Hexagonal TaNbTiN3 from first principles

This crystal was modelled from TaNbWN3 (P-6m2; itself made from NbN by substitution) by replacing W by Ti.

How was it computed?
PBE: plane-wave DFT (VASP), gave the structure
PET-OMat-S: machine-learned potential, relaxed for itself

Computing times, on virtual CPUs of a shared server
Method | k-points | One run
PBE (VASP) | 12×12×2 | 2.8 min on 8 CPUs
PET-OMat-S | n/a | under 1 s on 1 CPU
One run is the wall time to compute the 12-atom cell from scratch, at fixed geometry with those k-points, plus any analysis of its bands, orbitals and charges, which differs between methods.

The density of states is a broadened average over interpolated bands, and can be 20% or more from the value at the Fermi level itself. Bulk TaNbTiN3 was computed with parallel spins. At its relaxed geometry under PBE, one antiparallel start ends within 15 meV per magnetic atom, so the true order is left open.

Where are the atoms?
data_TaNbTiN3
_symmetry_space_group_name_H-M 'P-6m2'
_symmetry_Int_Tables_number 187
_cell_length_a 2.944
_cell_length_b 2.944
_cell_length_c 16.966
_cell_angle_alpha 90
_cell_angle_beta 90
_cell_angle_gamma 120
loop_
_atom_site_label
_atom_site_fract_x
_atom_site_fract_y
_atom_site_fract_z
N1 0.3333 0.6667 0.3299
N2 0.3333 0.6667 0.162
N3 0.3333 0.6667 0
N4 0.3333 0.6667 0.5
Nb1 0.6667 0.3333 0.4149
Ta1 0.6667 0.3333 0.2442
Ti1 0.6667 0.3333 0.0788

What does the calculation predict?
Property | PBE | PET-OMat-S
Formation energy (eV/atom) | −1.248 | −1.297
Spin moment per atom (μB) | 0.09 | n/a
Volume per atom (Å³) | 10.61 | 10.66
Bulk modulus (GPa) | n/a | 298
Density of states within 0.4 eV of E_F (states/eV per atom) | 0.35 | n/a

It has no band gap in PBE.

What has been measured?
A sample of this composition has been made, with a cell that fits Fm-3m (Zeng et al., 2025).

What is known of its stability?
At 0 K, PET-OMat-S finds no imaginary vibration in a supercell of 48 atoms.